Relaxed structures: GaAl3P3As

In GaAl3P3As, every Ga atom was replaced by B or In. Each began in the structure of GaAl3P3As, and the atoms and the lattice relaxed within its symmetry.

GaAl3P3As (Pmm2), relaxed in r2SCAN:
{"group": "Pmm2", "cell": {"a": 3.906, "b": 3.906, "c": 11.035}, "sites": [["Al", "1a", 0, 0, 0.5026], ["Al", "1a", 0, 0, 0.9933], ["Al", "1d", 0.5, 0.5, 0.2563], ["As", "1c", 0.5, 0, 0.1248], ["Ga", "1d", 0.5, 0.5, 0.7478], ["P", "1b", 0, 0.5, 0.3795], ["P", "1b", 0, 0.5, 0.8707], ["P", "1c", 0.5, 0, 0.625]]}

GaAl3P3As (Pmm2), relaxed in PBEsol:
{"group": "Pmm2", "cell": {"a": 3.9, "b": 3.901, "c": 11.016}, "sites": [["Al", "1a", 0, 0, 0.5028], ["Al", "1a", 0, 0, 0.9929], ["Al", "1d", 0.5, 0.5, 0.2566], ["As", "1c", 0.5, 0, 0.1247], ["Ga", "1d", 0.5, 0.5, 0.7476], ["P", "1b", 0, 0.5, 0.3798], ["P", "1b", 0, 0.5, 0.8702], ["P", "1c", 0.5, 0, 0.6253]]}

BAl3P3As (Pmm2), relaxed in r2SCAN:
{"group": "Pmm2", "cell": {"a": 3.711, "b": 3.712, "c": 10.885}, "sites": [["Al", "1a", 0, 0, 0.5174], ["Al", "1a", 0, 0, 0.9785], ["Al", "1d", 0.5, 0.5, 0.2562], ["As", "1c", 0.5, 0, 0.1173], ["B", "1d", 0.5, 0.5, 0.7479], ["P", "1b", 0, 0.5, 0.3869], ["P", "1b", 0, 0.5, 0.8463], ["P", "1c", 0.5, 0, 0.6497]]}

BAl3P3As (Pmm2), relaxed in PBEsol:
{"group": "Pmm2", "cell": {"a": 3.695, "b": 3.696, "c": 10.884}, "sites": [["Al", "1a", 0, 0, 0.5184], ["Al", "1a", 0, 0, 0.9773], ["Al", "1d", 0.5, 0.5, 0.2565], ["As", "1c", 0.5, 0, 0.1168], ["B", "1d", 0.5, 0.5, 0.7478], ["P", "1b", 0, 0.5, 0.3875], ["P", "1b", 0, 0.5, 0.8443], ["P", "1c", 0.5, 0, 0.6514]]}

InAl3P3As (Pmm2), relaxed in r2SCAN:
{"group": "Pmm2", "cell": {"a": 3.98, "b": 3.981, "c": 11.27}, "sites": [["Al", "1a", 0, 0, 0.507], ["Al", "1a", 0, 0, 0.997], ["Al", "1d", 0.5, 0.5, 0.7437], ["As", "1b", 0, 0.5, 0.8704], ["In", "1d", 0.5, 0.5, 0.2523], ["P", "1b", 0, 0.5, 0.391], ["P", "1c", 0.5, 0, 0.1133], ["P", "1c", 0.5, 0, 0.6253]]}

InAl3P3As (Pmm2), relaxed in PBEsol:
{"group": "Pmm2", "cell": {"a": 3.975, "b": 3.975, "c": 11.23}, "sites": [["Al", "1a", 0, 0, 0.5067], ["Al", "1a", 0, 0, 0.9976], ["Al", "1d", 0.5, 0.5, 0.7434], ["As", "1b", 0, 0.5, 0.8705], ["In", "1d", 0.5, 0.5, 0.2524], ["P", "1b", 0, 0.5, 0.3905], ["P", "1c", 0.5, 0, 0.114], ["P", "1c", 0.5, 0, 0.6249]]}

InAl3P3As (Pmm2), held on the lattice of GaAl3P3As, relaxed in r2SCAN:
{"group": "Pmm2", "cell": {"a": 3.906, "b": 3.906, "c": 11.035}, "sites": [["Al", "1a", 0, 0, 0.0031], ["Al", "1a", 0, 0, 0.4928], ["Al", "1d", 0.5, 0.5, 0.2564], ["As", "1c", 0.5, 0, 0.1297], ["In", "1d", 0.5, 0.5, 0.7477], ["P", "1b", 0, 0.5, 0.3746], ["P", "1b", 0, 0.5, 0.8871], ["P", "1c", 0.5, 0, 0.6086]]}

InAl3P3As (Pmm2), held on the lattice of GaAl3P3As, relaxed in PBEsol:
{"group": "Pmm2", "cell": {"a": 3.9, "b": 3.901, "c": 11.016}, "sites": [["Al", "1a", 0, 0, 0.0026], ["Al", "1a", 0, 0, 0.4931], ["Al", "1d", 0.5, 0.5, 0.2567], ["As", "1c", 0.5, 0, 0.1296], ["In", "1d", 0.5, 0.5, 0.7476], ["P", "1b", 0, 0.5, 0.375], ["P", "1b", 0, 0.5, 0.8864], ["P", "1c", 0.5, 0, 0.6091]]}
